Computed properties of In3AlSbN3 (Pmm2)

In3AlSbN3 was derived from In3AlP4 (Pmm2; itself made from InP by substitution) by replacing 25% of the P by Sb in an ordered pattern, then replacing P by N.

How was it computed?
The geometry is from PBE (VASP, 520 eV cutoff) under symmetry constraints. Values from the machine-learned potential PET-MAD-S 1.6 follow a separate relaxation.

Computing times, on virtual CPUs of a shared server
Method | k-points | One run
PBE (VASP) | 9×5×6 | 3.5 min on 1 CPU
PET-MAD-S 1.6 | n/a | under 1 s on 1 CPU
One run is the wall time to compute the 8-atom cell from scratch, at fixed geometry with those k-points, plus any analysis of its bands, orbitals and charges, which differs between methods.

The density of states is a broadened average over interpolated bands, and can be 20% or more from the value at the Fermi level itself.

Where are the atoms?
The crystal is orthorhombic, Pmm2 (No. 25), with a = 3.698 Å, b = 7.344 Å, c = 5.464 Å. Its sites are Al 1a (0, 0, 0.878); Sb 1c (1/2, 0, 0.214); N 2g (0, 0.251, 0.766), 1d (1/2, 1/2, 0.265); In 2h (1/2, 0.281, 0.538), 1b (0, 1/2, 0.035).

What does the calculation predict?
Property | PBE | PET-MAD-S 1.6
Formation energy (eV/atom) | 0.086 | −0.087
Volume per atom (Å³) | 18.55 | 17.89
Bulk modulus (GPa) | n/a | 102
Density of states at E_F (states/eV per atom) | 0.14 | n/a

It has no band gap in PBE.

What is known of its stability?
At 0 K, PET-MAD-S 1.6 finds no imaginary vibration in a supercell of 32 atoms. In PBE it is unstable against its elements.